Zr2Ti2MgCd3 (I4mm)

This crystal was built from ZrTiCd2 (P4mm; itself made from ZrCd by substitution) by replacing 25% of the Cd by Mg in an ordered pattern.

We optimised the atoms and lattice with plane-wave PBEsol in VASP, keeping the symmetry. We then ran r2SCAN (VASP) on the result. For comparison we relaxed it with the machine-learned potential MACE-MPA-0.

Computing times, on virtual CPUs of a shared server
Method | k-points | One run
PBEsol (VASP) | 9×9×9 | 2.7 min on 2 CPUs
r2SCAN (VASP) | 9×9×9 | 2.1 min on 6 CPUs
MACE-MPA-0 | n/a | under 1 s on 1 CPU
One run is the wall time to compute the 8-atom cell from scratch, at fixed geometry with those k-points, plus any analysis of its bands, orbitals and charges, which differs between methods.

The density of states is a broadened average over interpolated bands, and can be 20% or more from the value at the Fermi level itself.

Tetragonal, I4mm (No. 107), with a = 4.196 Å, c = 17.914 Å
Ti 2a (0, 0, 0.4375), 2a (0, 0, 0.9379)
Zr 4b (0, 1/2, 0.0548)
Mg 2a (0, 0, 0.1929)
Cd 2a (0, 0, 0.6893), 4b (0, 1/2, 0.3164)

Property | Method and value
Formation energy (eV/atom) | PBEsol gives −0.093, MACE-MPA-0 gives −0.086
Volume per atom (Å³) | PBEsol gives 19.71, MACE-MPA-0 gives 20.66
Bulk modulus (GPa) | MACE-MPA-0 gives 64
Density of states within 0.4 eV of E_F (states/eV per atom) | PBEsol gives 0.74, r2SCAN gives 0.67

It has no band gap in PBEsol, and the states at the Fermi level are mainly Ti d and Zr d.

At 0 K, MACE-MPA-0 finds no imaginary vibration in a supercell of 32 atoms. Its PBEsol energy of mixing from ZrTiCd2 and ZrTiMg2 in the P4mm structure is −28 meV/atom.